Relaxed structures: Cs2MnCl4

In Cs2MnCl4, one Mn atom in 4 was replaced by Fe, Cu or Sb. All runs used one cell of 28 atoms, in which the atoms and the lattice relaxed.

Cs2MnCl4 (C2/m), spin-polarized, relaxed in PBEsol (VASP):
{"group": "C2/m", "cell": {"a": 7.138, "b": 7.138, "c": 9.062, "beta": 113.19}, "sites": [["Cl", "4e", 0.25, 0.25, 0], ["Cl", "4i", 0.1482, 0, 0.2966], ["Cs", "4i", 0.1428, 0.5, 0.2858], ["Mn", "2a", 0, 0, 0]]}

Fe substituting for Mn in Cs2MnCl4 (C2/m), 1 in 4, spin-polarized, relaxed in PBEsol (VASP):
{"group": "C2/m", "cell": {"a": 14.253, "b": 14.251, "c": 9.035, "beta": 113.24}, "sites": [["Cl", "4i", 0.0718, 0, 0.2879], ["Cl", "4i", 0.0747, 0.5, 0.2974], ["Cl", "8j", 0.1246, 0.1244, 0], ["Cl", "8j", 0.1251, 0.3751, 0.9999], ["Cl", "8j", 0.1757, 0.2497, 0.7028], ["Cs", "4i", 0.1786, 0, 0.7153], ["Cs", "4i", 0.179, 0.5, 0.7153], ["Cs", "8j", 0.0711, 0.2498, 0.2842], ["Fe", "2a", 0, 0, 0], ["Mn", "2b", 0, 0.5, 0], ["Mn", "4e", 0.25, 0.25, 0]]}

Cu substituting for Mn in Cs2MnCl4 (C2/m), 1 in 4, spin-polarized, relaxed in PBEsol (VASP):
{"group": "C2/m", "cell": {"a": 14.334, "b": 14.326, "c": 8.976, "beta": 113.53}, "sites": [["Cl", "4i", 0.0679, 0, 0.2734], ["Cl", "4i", 0.0754, 0.5, 0.2997], ["Cl", "8j", 0.1243, 0.3761, 0.0004], ["Cl", "8j", 0.132, 0.1316, 0.9997], ["Cl", "8j", 0.1758, 0.2495, 0.7031], ["Cs", "4i", 0.1779, 0, 0.7135], ["Cs", "4i", 0.1799, 0.5, 0.717], ["Cs", "8j", 0.0705, 0.2493, 0.2823], ["Cu", "2a", 0, 0, 0], ["Mn", "2b", 0, 0.5, 0], ["Mn", "4e", 0.25, 0.25, 0]]}

Sb substituting for Mn in Cs2MnCl4 (C2/m), 1 in 4, spin-polarized, relaxed in PBEsol (VASP):
{"group": "C2/m", "cell": {"a": 14.641, "b": 14.669, "c": 9.08, "beta": 113.63}, "sites": [["Cl", "4i", 0.0742, 0.5, 0.2977], ["Cl", "4i", 0.0799, 0, 0.3194], ["Cl", "8j", 0.1227, 0.3767, 0.9988], ["Cl", "8j", 0.1335, 0.1345, 0.0014], ["Cl", "8j", 0.1757, 0.2499, 0.7022], ["Cs", "4i", 0.1757, 0.5, 0.717], ["Cs", "4i", 0.1853, 0, 0.7258], ["Cs", "8j", 0.071, 0.2545, 0.2844], ["Mn", "2b", 0, 0.5, 0], ["Mn", "4e", 0.25, 0.25, 0], ["Sb", "2a", 0, 0, 0]]}
